Relaxed structures: InGaP2

Films of InGaP2 with (010) faces were cut to different thicknesses. Each has the bulk's composition, and bare surfaces. Indices refer to the conventional cell of the ordered crystal (Cm). On the cubic axes of the simpler crystal in which Ga and In aren't told apart, (010) is of the type {110}. The in-plane lattice was held at the bulk's, and all atoms relaxed.

InGaP2 (Cm), relaxed in HSE06:
{"group": "Cm", "cell": {"a": 13.301, "b": 4.008, "c": 6.98, "beta": 99.82}, "sites": [["Ga", "2a", 0.0027, 0, 0.0051], ["Ga", "2a", 0.248, 0.5, 0.2441], ["In", "2a", 0.2522, 0, 0.7552], ["In", "2a", 0.4973, 0, 0.4937], ["P", "2a", 0.0586, 0, 0.7014], ["P", "2a", 0.0665, 0.5, 0.174], ["P", "2a", 0.3032, 0, 0.4196], ["P", "2a", 0.3216, 0.5, 0.9569]]}

The (010) surface of InGaP2 (Cm), 4.0 Å film, relaxed in HSE06:
16
Lattice="6.9773 -0.0014 0 -2.27 13.1017 0 0 0 14.9954" pbc="T T F"
P 3.426 2.4 6.152
P 0.909 5.752 6.191
P -1.395 8.82 6.435
P 3.472 12.028 6.401
In 1.323 3.429 7.048
In 3.691 0.142 7.204
Ga -0.988 6.647 7.193
Ga 3.727 9.91 7.339
Ga 4.862 3.359 7.656
Ga 0.147 0.096 7.803
In 2.556 6.693 7.791
In 0.188 9.98 7.948
P -0.26 2.269 8.561
P 4.607 5.477 8.595
P 2.291 8.95 8.843
P -0.226 12.303 8.804

The (010) surface of InGaP2 (Cm), 4.0 Å film, relaxed in PBEsol:
16
Lattice="6.9492 0.0004 0 -2.2575 13.0475 0 0 0 14.9954" pbc="T T F"
P 3.411 2.391 6.145
P 0.9 5.729 6.179
P -1.393 8.778 6.42
P 3.462 11.975 6.389
In 1.321 3.42 7.069
In 3.682 0.145 7.222
Ga -0.981 6.621 7.205
Ga 3.718 9.87 7.348
Ga 4.846 3.346 7.648
Ga 0.148 0.097 7.79
In 2.553 6.669 7.773
In 0.192 9.944 7.926
P -0.264 2.254 8.575
P 4.591 5.451 8.606
P -0.229 12.253 8.816
P 2.282 8.915 8.85

The (010) surface of InGaP2 (Cm), 4.0 Å film, relaxed in r2SCAN:
16
Lattice="6.9787 0.0054 0 -2.2577 13.0927 0 0 0 14.9954" pbc="T T F"
P 3.433 2.404 6.155
P 0.907 5.754 6.188
P -1.392 8.809 6.44
P 3.489 12.02 6.414
In 1.327 3.433 7.052
In 3.693 0.146 7.213
Ga -0.982 6.643 7.193
Ga 3.74 9.905 7.345
Ga 4.869 3.359 7.651
Ga 0.147 0.097 7.803
In 2.565 6.693 7.782
In 0.198 9.979 7.943
P -0.263 2.263 8.555
P 4.618 5.473 8.582
P 2.304 8.951 8.841
P -0.222 12.301 8.808

The (010) surface of InGaP2 (Cm), 6.0 Å film, relaxed in HSE06:
24
Lattice="6.9773 -0.0014 0 -2.27 13.1017 0 0 0 16.9903" pbc="T T F"
P 1.023 5.828 6.226
P 3.611 2.588 6.321
P -1.237 8.892 6.262
P 3.714 12.19 6.351
In 3.734 0.126 6.775
In 1.272 3.394 6.776
Ga -1.043 6.655 6.882
Ga 3.759 9.925 6.885
P -0.241 2.25 8.495
Ga 4.506 3.148 8.495
P 4.581 5.567 8.495
In 2.152 6.443 8.495
P 2.304 8.993 8.495
In -0.163 9.698 8.495
P -0.149 12.247 8.495
Ga 4.544 12.939 8.495
Ga -1.043 6.655 10.108
Ga 3.759 9.925 10.105
In 3.734 0.126 10.215
In 1.272 3.394 10.214
P 3.714 12.19 10.639
P 3.611 2.588 10.669
P -1.237 8.892 10.729
P 1.023 5.828 10.764

The (010) surface of InGaP2 (Cm), 6.0 Å film, relaxed in PBEsol:
24
Lattice="6.9492 0.0004 0 -2.2575 13.0475 0 0 0 16.9903" pbc="T T F"
P 1.021 5.814 6.219
P 3.614 2.592 6.316
P -1.23 8.854 6.255
P 3.718 12.143 6.347
In 3.729 0.132 6.794
In 1.275 3.385 6.796
Ga -1.038 6.628 6.901
Ga 3.748 9.887 6.903
P -0.25 2.23 8.495
Ga 4.478 3.126 8.495
P 4.556 5.535 8.495
In 2.128 6.404 8.495
P 2.285 8.952 8.495
In -0.182 9.647 8.495
P -0.156 12.194 8.495
Ga 4.513 12.877 8.495
Ga -1.038 6.628 10.09
Ga 3.748 9.887 10.087
In 3.729 0.132 10.196
In 1.275 3.385 10.194
P 3.718 12.143 10.643
P 3.614 2.592 10.674
P -1.23 8.854 10.736
P 1.021 5.814 10.772

The (010) surface of InGaP2 (Cm), 6.0 Å film, relaxed in r2SCAN:
24
Lattice="6.9787 0.0054 0 -2.2577 13.0927 0 0 0 16.9903" pbc="T T F"
P 1.021 5.831 6.223
P 3.623 2.598 6.322
P -1.237 8.88 6.261
P 3.733 12.182 6.354
In 3.738 0.131 6.774
In 1.276 3.394 6.776
Ga -1.038 6.651 6.886
Ga 3.771 9.923 6.889
P -0.244 2.241 8.495
Ga 4.513 3.151 8.495
P 4.593 5.565 8.495
In 2.159 6.44 8.495
P 2.316 8.995 8.495
In -0.158 9.692 8.495
P -0.143 12.244 8.495
Ga 4.554 12.934 8.495
Ga -1.038 6.651 10.104
Ga 3.771 9.923 10.101
In 3.738 0.131 10.216
In 1.276 3.394 10.214
P 3.733 12.182 10.636
P 3.623 2.598 10.668
P -1.237 8.88 10.729
P 1.021 5.831 10.767

The (010) surface of InGaP2 (Cm), 8.0 Å film, relaxed in HSE06:
32
Lattice="6.9773 -0.0014 0 -2.27 13.1017 0 0 0 18.9851" pbc="T T F"
P 1.043 5.839 6.185
P 3.63 2.59 6.287
P -1.263 8.885 6.255
P 3.686 12.182 6.347
In 3.754 0.161 6.895
In 1.336 3.436 6.861
Ga -0.976 6.684 6.974
Ga 3.783 9.95 7.008
In 2.271 6.5 8.33
Ga 4.599 3.215 8.359
In -0.099 9.733 8.366
Ga 4.583 12.992 8.39
P -0.187 2.282 8.495
P -0.14 12.268 8.53
P 4.667 5.604 8.559
P 2.35 9.032 8.596
P 3.485 2.481 10.389
P 3.532 12.155 10.426
P 0.995 5.717 10.455
P -1.322 8.833 10.49
In 1.036 3.182 10.619
Ga 5.718 6.441 10.596
Ga 3.464 9.766 10.626
In 1.136 13.051 10.656
Ga 0.159 0.133 12.012
Ga 4.918 3.399 11.977
In 2.619 6.711 12.09
In 0.201 9.987 12.124
P 4.821 5.631 12.638
P -0.128 2.335 12.73
P 2.495 9.141 12.699
P -0.092 12.39 12.8

The (010) surface of InGaP2 (Cm), 8.0 Å film, relaxed in PBEsol:
32
Lattice="6.9492 0.0004 0 -2.2575 13.0475 0 0 0 18.9851" pbc="T T F"
P 1.042 5.824 6.188
P 3.628 2.592 6.291
P -1.254 8.847 6.251
P 3.687 12.134 6.346
In 3.749 0.167 6.924
In 1.337 3.43 6.894
Ga -0.966 6.66 6.999
Ga 3.777 9.913 7.028
In 2.259 6.469 8.338
Ga 4.575 3.2 8.368
In -0.106 9.685 8.37
Ga 4.557 12.934 8.394
P -0.196 2.264 8.505
P -0.147 12.215 8.535
P 4.648 5.576 8.569
P 2.339 8.995 8.601
P 3.468 2.472 10.384
P 3.519 12.1 10.416
P 0.981 5.692 10.451
P -1.325 8.788 10.481
In 1.023 3.162 10.615
Ga 5.686 6.411 10.591
Ga 3.446 9.723 10.617
In 1.13 12.992 10.647
Ga 0.163 0.136 11.986
Ga 4.906 3.389 11.957
In 2.621 6.691 12.061
In 0.209 9.954 12.091
P 4.816 5.611 12.639
P -0.125 2.324 12.734
P 2.499 9.116 12.694
P -0.087 12.348 12.798

The (010) surface of InGaP2 (Cm), 8.0 Å film, relaxed in r2SCAN:
32
Lattice="6.9787 0.0054 0 -2.2577 13.0927 0 0 0 18.9851" pbc="T T F"
P 1.041 5.842 6.184
P 3.642 2.601 6.293
P -1.262 8.874 6.257
P 3.707 12.175 6.357
In 3.759 0.166 6.899
In 1.339 3.437 6.863
Ga -0.971 6.679 6.975
Ga 3.796 9.948 7.012
In 2.278 6.498 8.329
Ga 4.605 3.218 8.364
In -0.093 9.726 8.367
Ga 4.594 12.988 8.397
P -0.19 2.275 8.494
P -0.135 12.264 8.53
P 4.678 5.603 8.555
P 2.363 9.034 8.593
P 3.492 2.488 10.392
P 3.549 12.149 10.43
P 0.994 5.718 10.455
P -1.319 8.821 10.491
In 1.036 3.179 10.618
Ga 5.723 6.442 10.588
Ga 3.476 9.764 10.621
In 1.149 13.045 10.656
Ga 0.158 0.133 12.01
Ga 4.925 3.402 11.974
In 2.63 6.712 12.086
In 0.21 9.984 12.122
P 4.836 5.628 12.628
P -0.133 2.328 12.729
P 2.513 9.148 12.692
P -0.088 12.389 12.801

The (010) surface of InGaP2 (Cm), 10.0 Å film, relaxed in HSE06:
40
Lattice="6.9773 -0.0014 0 -2.27 13.1017 0 0 0 20.98" pbc="T T F"
P 1.061 5.861 6.197
P -1.227 8.897 6.241
P 3.658 2.633 6.334
P 3.737 12.207 6.367
In 3.798 0.19 6.843
In 1.343 3.456 6.836
Ga -0.968 6.693 6.953
Ga 3.817 9.962 6.966
P -0.192 2.281 8.449
Ga 4.593 3.22 8.446
In 2.259 6.503 8.381
In -0.083 9.74 8.379
P -0.116 12.275 8.445
Ga 4.606 12.994 8.443
P 4.657 5.611 8.529
P 2.363 9.039 8.533
P 3.529 2.514 10.49
In 1.051 3.185 10.49
P 1.002 5.737 10.49
Ga 5.719 6.477 10.49
P -1.277 8.866 10.49
Ga 3.505 9.791 10.49
P 3.607 12.185 10.49
In 1.191 13.056 10.49
P 2.363 9.039 12.447
P -0.192 2.281 12.531
Ga 4.593 3.22 12.534
P 4.657 5.611 12.451
P -0.116 12.275 12.535
Ga 4.606 12.994 12.537
In 2.259 6.503 12.599
In -0.083 9.74 12.601
Ga -0.968 6.693 14.027
Ga 3.817 9.962 14.014
In 3.798 0.19 14.137
In 1.343 3.456 14.144
P 3.658 2.633 14.646
P 3.737 12.207 14.613
P -1.227 8.897 14.739
P 1.061 5.861 14.783

The (010) surface of InGaP2 (Cm), 10.0 Å film, relaxed in PBEsol:
40
Lattice="6.9492 0.0004 0 -2.2575 13.0475 0 0 0 20.98" pbc="T T F"
P 1.061 5.847 6.201
P -1.216 8.86 6.244
P 3.659 2.638 6.344
P 3.743 12.161 6.375
In 3.797 0.2 6.879
In 1.346 3.45 6.873
Ga -0.958 6.671 6.982
Ga 3.814 9.926 6.994
In 2.245 6.471 8.391
In -0.09 9.693 8.389
P -0.2 2.263 8.459
Ga 4.571 3.205 8.459
P 4.636 5.583 8.54
P 2.352 9.001 8.542
P -0.121 12.223 8.452
Ga 4.583 12.936 8.456
P 3.515 2.505 10.49
In 1.044 3.168 10.49
P 0.989 5.713 10.49
Ga 5.688 6.449 10.49
P -1.279 8.822 10.49
Ga 3.487 9.748 10.49
P 3.596 12.129 10.49
In 1.189 12.999 10.49
P 4.636 5.583 12.44
P 2.352 9.001 12.438
P -0.2 2.263 12.522
Ga 4.571 3.205 12.521
P -0.121 12.223 12.528
Ga 4.583 12.936 12.524
In 2.245 6.471 12.589
In -0.09 9.693 12.591
Ga -0.958 6.671 13.998
Ga 3.814 9.926 13.986
In 3.797 0.2 14.101
In 1.346 3.45 14.107
P 3.659 2.638 14.636
P 3.743 12.161 14.605
P -1.216 8.86 14.737
P 1.061 5.847 14.779

The (010) surface of InGaP2 (Cm), 10.0 Å film, relaxed in r2SCAN:
40
Lattice="6.9787 0.0054 0 -2.2577 13.0927 0 0 0 20.98" pbc="T T F"
P 1.06 5.866 6.198
P -1.227 8.885 6.244
P 3.67 2.645 6.341
P 3.757 12.199 6.375
In 3.803 0.197 6.847
In 1.347 3.457 6.84
Ga -0.963 6.69 6.959
Ga 3.83 9.96 6.974
P -0.194 2.273 8.449
In 2.266 6.501 8.383
In -0.077 9.734 8.382
P -0.11 12.272 8.444
Ga 4.618 12.989 8.447
Ga 4.601 3.224 8.451
P 4.669 5.61 8.531
P 2.376 9.041 8.535
P 3.538 2.521 10.49
In 1.053 3.181 10.49
P 1.001 5.736 10.49
Ga 5.724 6.477 10.49
P -1.275 8.853 10.49
Ga 3.515 9.789 10.49
P 3.623 12.178 10.49
In 1.205 13.05 10.49
P 4.669 5.61 12.449
P 2.376 9.041 12.445
P -0.194 2.273 12.531
Ga 4.601 3.224 12.53
P -0.11 12.272 12.536
Ga 4.618 12.989 12.533
In 2.266 6.501 12.598
In -0.077 9.734 12.599
Ga -0.963 6.69 14.021
Ga 3.83 9.96 14.006
In 3.803 0.197 14.133
In 1.347 3.457 14.14
P 3.67 2.645 14.639
P 3.757 12.199 14.605
P -1.227 8.885 14.736
P 1.06 5.866 14.782
